Crystal record: Cr2Ti4TaNbN8 (C2/m)

Cr2Ti4TaNbN8 was built from CrTi2NbN4 (P2/m; itself made from TiN by substitution) by replacing 50% of the Nb by Ta in an ordered pattern.

VASP relaxed the cell in r2SCAN, with PBE PAW potentials (N, Ti_sv, Cr, Nb_sv, Ta_pv), a 520 eV cutoff, Gaussian smearing of 0.1 eV. A copy was also relaxed with PBEsol (VASP) and the machine-learned potential SevenNet-0.

Computing times, on virtual CPUs of a shared Intel Xeon server
Method | k-points | One run
r2SCAN (VASP) | 6×6×6 | not given
PBEsol (VASP) | 6×6×6 | not given
r2SCAN-L (VASP) | 6×6×6 | not given
HSE06 (VASP) | 4×4×4 | not given
SevenNet-0 | n/a | under 1 s on 1 CPU
PBEsol+DMFT (w2dynamics) | 6×6×6 | 15 min on 16 CPUs
One run is the wall time to compute the 16-atom cell from scratch, at fixed geometry with those k-points, plus any analysis of its bands, orbitals and charges, which differs between methods. DMFT's k-points and times are for primitive cells, which can have fewer atoms, and one run covers its bands and all the iterations of its loop.

r2SCAN tends to overstate a metal's moments. Bulk Cr2Ti4TaNbN8 was computed with parallel spins. At its relaxed geometry under PBEsol, one antiparallel start ends about 65 meV per magnetic atom higher, and no other order was tried. That test may not hold for r2SCAN, which finds much larger moments.

data_Cr2Ti4TaNbN8
_symmetry_space_group_name_H-M 'C2/m'
_symmetry_Int_Tables_number 12
_cell_length_a 10.42
_cell_length_b 6.045
_cell_length_c 6.039
_cell_angle_alpha 90
_cell_angle_beta 125.01
_cell_angle_gamma 90
loop_
_atom_site_label
_atom_site_fract_x
_atom_site_fract_y
_atom_site_fract_z
N1 0.0039 0.2527 0.2606
N2 0.2489 0 0.7433
N3 0.2537 0 0.2593
Ti1 0.25 0.25 0
Ti2 0 0 0.5
Ti3 0 0.5 0.5
Cr1 0.25 0.25 0.5
Ta1 0 0.5 0
Nb1 0 0 0

Method | Formation energy (eV/atom) | Spin moment per atom (μB) | Volume per atom (Å³) | Bulk modulus (GPa)
r2SCAN | −1.437 | 0.26 | 9.74 | n/a
PBEsol | −1.392 | 0.17 | 9.40 | n/a
SevenNet-0 | −1.229 | n/a | 9.77 | 243

It has no band gap in r2SCAN. Dynamical mean-field theory (PBEsol+DMFT in w2dynamics; U = 5.7 eV and J = 0.7 eV on Cr d; U = 3.1 eV and J = 0.48 eV on Nb d; U = 4.6 eV and J = 0.57 eV on Ti d; a static U of 6 eV on N p) describes the paramagnet at 600 K. Such results depend on U and J, and some true Mott insulators stay metals. The paramagnet is a bad metal, in which d electrons of Cr scatter too strongly to form quasiparticles, so it has no mass enhancement. It has unscreened d moments of up to 1.7 μB.

At 0 K, SevenNet-0 finds it unstable, with imaginary vibration at the zone centre (down to 111i cm⁻¹).